Relaxed structures: AuSn2Sb2

Biaxial strain was applied to AuSn2Sb2 in the (001) plane. Positive strain is tensile. Indices refer to the conventional cell of the ordered crystal (Aea2). The atoms and the rest of the lattice relaxed, so that the only stress is the imposed one.

AuSn2Sb2 (Aea2), relaxed in PBEsol:
{"group": "Aea2", "cell": {"a": 6.567, "b": 12.066, "c": 6.407}, "sites": [["Au", "4a", 0, 0, 0.5067], ["Sb", "8b", 0.1619, 0.1331, 0.8417], ["Sn", "8b", 0.165, 0.3672, 0.675]]}

AuSn2Sb2 (Aea2), -2% biaxial strain in the (001) plane, relaxed in PBEsol:
{"group": "Aea2", "cell": {"a": 6.436, "b": 11.824, "c": 6.569}, "sites": [["Au", "4a", 0, 0, 0.0085], ["Sb", "8b", 0.168, 0.1342, 0.6686], ["Sn", "8b", 0.167, 0.3675, 0.8472]]}

AuSn2Sb2 (Aea2), -1% biaxial strain in the (001) plane, relaxed in PBEsol:
{"group": "Aea2", "cell": {"a": 6.501, "b": 11.945, "c": 6.487}, "sites": [["Au", "4a", 0, 0, 0.5075], ["Sb", "8b", 0.1655, 0.1334, 0.8447], ["Sn", "8b", 0.1659, 0.3675, 0.6717]]}

AuSn2Sb2 (Aea2), +1% biaxial strain in the (001) plane, relaxed in PBEsol:
{"group": "Aea2", "cell": {"a": 6.633, "b": 12.186, "c": 6.337}, "sites": [["Au", "4a", 0, 0, 0.9906], ["Sb", "8b", 0.1593, 0.3669, 0.823], ["Sn", "8b", 0.1638, 0.1329, 0.6616]]}

AuSn2Sb2 (Aea2), +2% biaxial strain in the (001) plane, relaxed in PBEsol:
{"group": "Aea2", "cell": {"a": 6.698, "b": 12.307, "c": 6.275}, "sites": [["Au", "4a", 0, 0, 0.9918], ["Sb", "8b", 0.159, 0.3662, 0.8211], ["Sn", "8b", 0.1623, 0.1325, 0.6629]]}

AuSn2Sb2 (Aea2), +2% biaxial strain in the (001) plane, other dimensions held, relaxed in PBEsol:
{"group": "Aea2", "cell": {"a": 6.698, "b": 12.307, "c": 6.407}, "sites": [["Au", "4a", 0, 0, 0.9896], ["Sb", "8b", 0.1583, 0.3689, 0.8214], ["Sn", "8b", 0.163, 0.1334, 0.6638]]}
